Computed properties of RbNaIrF6 (P312)

The starting structure is a calculated one from the Alexandria database (agm005071579).

Method
PBEsol: plane-wave DFT (our DFT code), gave the structure
HSE06: hybrid DFT (our DFT code), relaxed for itself
SevenNet-0: machine-learned potential, relaxed for itself

Computing times, on virtual CPUs of a shared AMD EPYC server
Method | k-points | One run
PBEsol (our DFT code) | 6×6×5 | 72 s on 1 CPU
r2SCAN (our DFT code) | 6×6×5 | 51 s on 1 CPU
HSE06 (our DFT code) | 6×6×5 | 66 s on 6 CPUs
HISS (our DFT code) | 6×6×5 | 68 s on 6 CPUs
SevenNet-0 | n/a | under 1 s on 1 CPU
One run is the wall time to compute the 9-atom cell from scratch, at fixed geometry with those k-points, plus any analysis of its bands, orbitals and charges, which differs between methods.

Spin-orbit coupling is left out of the properties listed below, though the crystal holds Ir. Bulk RbNaIrF6 was computed with parallel spins. At its relaxed geometry under PBEsol, the lower of two antiparallel starts ends within 15 meV per magnetic atom, so the true order is left open.

Structure
The crystal is trigonal (P312). Its primitive cell in POSCAR format:
RbNaIrF6
1.0
5.7357 0 0
-2.8678 4.9673 0
0 0 5.8391
F Na Rb Ir
6 1 1 1
Direct
0.3911 0.0486 0.6878
0.9514 0.3424 0.6878
0.6576 0.6089 0.6878
0.9514 0.6089 0.3122
0.6576 0.0486 0.3122
0.3911 0.3424 0.3122
0.3333 0.6667 0.5
0 0 0
0.6667 0.3333 0.5

Properties
Property | PBEsol | HSE06 | SevenNet-0
Band gap (eV) | 0.00 | 2.15 | n/a
Formation energy (eV/atom) | −2.143 | −2.295 | n/a
Spin moment per atom (μB) | 0.11 | 0.11 | n/a
Volume per atom (Å³) | 18.48 | 18.89 | 19.08
Bulk modulus (GPa) | 22 | n/a | 21

It has no band gap in PBEsol. The hybrid HISS in our DFT code disagrees on the band gap, giving 3.35 eV. Local-orbital LDA in the program SIESTA disagrees on the volume per atom, giving 17.01 Å³. The hybrid HSE06 in the program VASP has no result, as it failed a test of convergence.

Stability
At 0 K, PBEsol finds no imaginary vibration at the zone centre, though HSE06 finds it unstable, with imaginary vibration at the zone centre (down to 96i cm⁻¹).